Computed properties of MgZn5P4 (P-42m)

MgZn5P4 was derived from MgCd5As4 (P-42m; itself made from Cd3As2 by substitution) by replacing Cd by Zn, then replacing As by P.

How was it computed?
VASP relaxed the cell in PBE, with PBE PAW potentials (Mg, P, Zn), a 450 eV cutoff, Gaussian smearing of 0.1 eV. A copy was also relaxed with the machine-learned potential PET-OMat-S.

Computing times, on virtual CPUs of a shared server
Method | k-points | One run
PBE (VASP) | 5×5×5 | 81 s on 1 CPU
PET-OMat-S | n/a | under 1 s on 1 CPU
One run is the wall time to compute the 10-atom cell from scratch, at fixed geometry with those k-points, plus any analysis of its bands, orbitals and charges, which differs between methods.

A machine-learned potential finds that this structure, once disturbed, distorts and gains at least 136 meV per atom. The density of states is a broadened average over interpolated bands, and can be 20% or more from the value at the Fermi level itself. The orbitals' densities at the program's own Fermi level add up to more than the PBE density of states. Two such values in three are over 10% too low, and some by half. In a related crystal, the density of states at E_F still moved on a denser k-mesh. The formation energy's elemental references include orthorhombic P.

Where are the atoms?
data_MgZn5P4
_symmetry_space_group_name_H-M 'P-42m'
_symmetry_Int_Tables_number 111
_cell_length_a 5.789
_cell_length_b 5.789
_cell_length_c 5.702
_cell_angle_alpha 90
_cell_angle_beta 90
_cell_angle_gamma 90
loop_
_atom_site_label
_atom_site_fract_x
_atom_site_fract_y
_atom_site_fract_z
Mg1 0 0 0.5
P1 0.2567 0.7433 0.2485
Zn1 0.5 0.5 0
Zn2 0 0.5 0.5
Zn3 0 0.5 0

What is known of its stability?
At 0 K, PET-OMat-S finds it unstable, with imaginary vibration at the zone centre (down to 72i cm⁻¹).

What does the calculation predict?
Property | PBE | PET-OMat-S
Formation energy (eV/atom) | −0.092 | −0.099
Volume per atom (Å³) | 19.11 | 19.22
Density of states at E_F (states/eV per atom) | 0.11 | n/a

It has no band gap in PBE.